Relaxed structures: Ba2SrSn3O9

Biaxial strain was applied to Ba2SrSn3O9 in the (001) plane. Positive strain is tensile. The atoms and the rest of the lattice relaxed, so that the only stress is the imposed one.

Ba2SrSn3O9 (P4/mmm), -3% biaxial strain in the (001) plane, relaxed in PBEsol (VASP):
{"group": "P4/mmm", "cell": {"a": 3.981, "c": 12.546}, "sites": [["Ba", "2h", 0.5, 0.5, 0.1688], ["O", "1b", 0, 0, 0.5], ["O", "2f", 0, 0.5, 0], ["O", "2g", 0, 0, 0.168], ["O", "4i", 0, 0.5, 0.3386], ["Sn", "1a", 0, 0, 0], ["Sn", "2g", 0, 0, 0.3359], ["Sr", "1d", 0.5, 0.5, 0.5]]}

Ba2SrSn3O9 (P4/mmm), -1.5% biaxial strain in the (001) plane, relaxed in PBEsol (VASP):
{"group": "P4/mmm", "cell": {"a": 4.043, "c": 12.423}, "sites": [["Ba", "2h", 0.5, 0.5, 0.1687], ["O", "1b", 0, 0, 0.5], ["O", "2f", 0, 0.5, 0], ["O", "2g", 0, 0, 0.1679], ["O", "4i", 0, 0.5, 0.3385], ["Sn", "1a", 0, 0, 0], ["Sn", "2g", 0, 0, 0.3358], ["Sr", "1d", 0.5, 0.5, 0.5]]}

Ba2SrSn3O9 (P4/mmm), +1.5% biaxial strain in the (001) plane, relaxed in PBEsol (VASP):
{"group": "P4/mmm", "cell": {"a": 4.166, "c": 12.211}, "sites": [["Ba", "2h", 0.5, 0.5, 0.1686], ["O", "1b", 0, 0, 0.5], ["O", "2f", 0, 0.5, 0], ["O", "2g", 0, 0, 0.1677], ["O", "4i", 0, 0.5, 0.3383], ["Sn", "1a", 0, 0, 0], ["Sn", "2g", 0, 0, 0.3354], ["Sr", "1d", 0.5, 0.5, 0.5]]}

Ba2SrSn3O9 (P4/mmm), +3% biaxial strain in the (001) plane, relaxed in PBEsol (VASP):
{"group": "P4/mmm", "cell": {"a": 4.228, "c": 12.121}, "sites": [["Ba", "2h", 0.5, 0.5, 0.1686], ["O", "1b", 0, 0, 0.5], ["O", "2f", 0, 0.5, 0], ["O", "2g", 0, 0, 0.1677], ["O", "4i", 0, 0.5, 0.3381], ["Sn", "1a", 0, 0, 0], ["Sn", "2g", 0, 0, 0.3353], ["Sr", "1d", 0.5, 0.5, 0.5]]}

Ba2SrSn3O9 (P4/mmm), +3% biaxial strain in the (001) plane, other dimensions held, relaxed in PBEsol (VASP):
{"group": "P4/mmm", "cell": {"a": 4.228, "c": 12.312}, "sites": [["Ba", "2h", 0.5, 0.5, 0.1685], ["O", "1b", 0, 0, 0.5], ["O", "2f", 0, 0.5, 0], ["O", "2g", 0, 0, 0.1678], ["O", "4i", 0, 0.5, 0.3382], ["Sn", "1a", 0, 0, 0], ["Sn", "2g", 0, 0, 0.3355], ["Sr", "1d", 0.5, 0.5, 0.5]]}
